Trigonal Ti2V3Cr from first principles

Ti2V3Cr was built from Zr2V3Cr (R-3m) by replacing Zr by Ti.

We optimised the atoms and lattice with plane-wave r2SCAN in our DFT code, keeping the symmetry. We then ran RPA@r2SCAN (VASP) on the result. For comparison we relaxed it with the hybrid HSE06 (our DFT code) and PBEsol (our DFT code).

Computing times, on virtual CPUs of a shared Intel Xeon server
Method | k-points | One run
r2SCAN (our DFT code) | 9×9×9 | 71 s on 2 CPUs
PBEsol (our DFT code) | 9×9×9 | 60 s on 2 CPUs
r2SCAN (our DFT code, second run) | 9×9×9 | 98 s on 1 CPU
HSE12s (our DFT code) | 7×7×7 | 2.4 min on 4 CPUs
HSE06 (our DFT code) | 7×7×7 | 1.7 min on 4 CPUs
RPA@r2SCAN (VASP) | n/a | not given
One run is the wall time to compute the 6-atom cell from scratch, at fixed geometry with those k-points, plus any analysis of its bands, orbitals and charges, which differs between methods. The RPA's time for a cell covers about twenty starts of its program, on the primitive cell and several k-meshes, which count as one run.

The properties listed below are for a state with no moment on Cr. The RPA's numerical error is about 5 meV per atom in a crystal with a clear gap and 15 in one without, or at times three times that, so it doesn't resolve smaller differences. Its formation energies count from magnetic elements whose own energies can be 0.1 to 0.2 eV per atom off. HSE06 tends to make a metal's bands too wide and its moments too large, so a GGA is often nearer to measurement. The density of states is a broadened average over interpolated bands, and can be 20% or more from the value at the Fermi level itself.

{"space_group": "R-3m (No. 166, hexagonal axes)", "abc_angstrom": [5.13, 5.13, 11.371], "angles": [90, 90, 120], "sites": [["V", "9d", 0, 0.5, 0.5], ["Cr", "3a", 0, 0, 0], ["Ti", "6c", 0, 0, 0.374]]}

Formation energy (eV/atom): r2SCAN gives 0.066, HSE06 gives 0.181, PBEsol gives 0.012, RPA@r2SCAN gives 0.041
Volume per atom (Å³): r2SCAN gives 14.40, HSE06 gives 14.19, PBEsol gives 14.04
Bulk modulus (GPa): PBEsol gives 173
Density of states at E_F (states/eV per atom): r2SCAN gives 1.53, HSE06 gives 0.94, PBEsol gives 1.63
Shear modulus (GPa): PBEsol gives 37
Debye temperature from elasticity (K): PBEsol gives 350

It has no band gap in r2SCAN, and the states at the Fermi level are mainly V d and Ti d. It has none in HSE12s or HSE06 either. The machine-learned potential MACE-MPA-0 disagrees on the shear modulus, giving 57 GPa.

At 0 K, r2SCAN finds no imaginary vibration at the zone centre. In r2SCAN it is unstable against its elements.